Relaxed structures: TiNbSi2

In TiNbSi2, every Ti atom was replaced by Zr, Hf, Ta or W. Each began in the structure of TiNbSi2, and the atoms and the lattice relaxed within its symmetry.

WNbSi2 (Immm), held on the lattice of TiNbSi2, relaxed in PBEsol:
{"group": "Immm", "cell": {"a": 3.537, "b": 4.479, "c": 7.504}, "sites": [["Nb", "2a", 0, 0, 0], ["Si", "4j", 0, 0.5, 0.2478], ["W", "2c", 0, 0, 0.5]]}
